Trigonal Ni2TiSnO6 from first principles

The starting structure is that of NiTiO3 (R-3), with 1/2 of the Ti replaced by Sn in one ordered arrangement.

Method
PBEsol: plane-wave DFT (VASP), gave the structure
MACE-MPA-0: machine-learned potential, relaxed for itself

Computing times, on virtual CPUs of a shared server
Method | k-points | One run
PBEsol (VASP) | 8×8×8 | 2.5 min on 16 CPUs
MACE-MPA-0 | n/a | under 1 s on 1 CPU
One run is the wall time to compute the 10-atom cell from scratch, at fixed geometry with those k-points, plus any analysis of its bands, orbitals and charges, which differs between methods.

Bulk Ni2TiSnO6 was computed with parallel spins. At its relaxed geometry under PBEsol, one antiparallel start ends within 15 meV per magnetic atom, so the true order is left open.

Structure
The crystal is trigonal (R3). Its primitive cell in JSON:
{"lattice_angstrom": [[2.5661, 1.4815, 4.5674], [-2.5661, 1.4815, 4.5674], [0.0, -2.9631, 4.5674]], "species": ["O", "O", "O", "O", "O", "O", "Ti", "Ni", "Ni", "Sn"], "fractional": [[0.7689, 0.0521, 0.4315], [0.0521, 0.4315, 0.7689], [0.4315, 0.7689, 0.0521], [0.2627, 0.9474, 0.5375], [0.9474, 0.5375, 0.2627], [0.5375, 0.2627, 0.9474], [0.1427, 0.1427, 0.1427], [0.3489, 0.3489, 0.3489], [0.6499, 0.6499, 0.6499], [0.8582, 0.8582, 0.8582]]}

Properties
Property | Method and value
Band gap (eV) | PBEsol gives 0.97
Formation energy (eV/atom) | PBEsol gives −1.688
Spin moment per atom (μB) | PBEsol gives 0.40
Volume per atom (Å³) | PBEsol gives 10.42, MACE-MPA-0 gives 10.98
Bulk modulus (GPa) | MACE-MPA-0 gives 173

In PBEsol the valence edge is mainly Ni d and O p; the conduction edge is mainly Ni d and Ti d.

Stability
At 0 K, MACE-MPA-0 finds no imaginary vibration in a supercell of 80 atoms.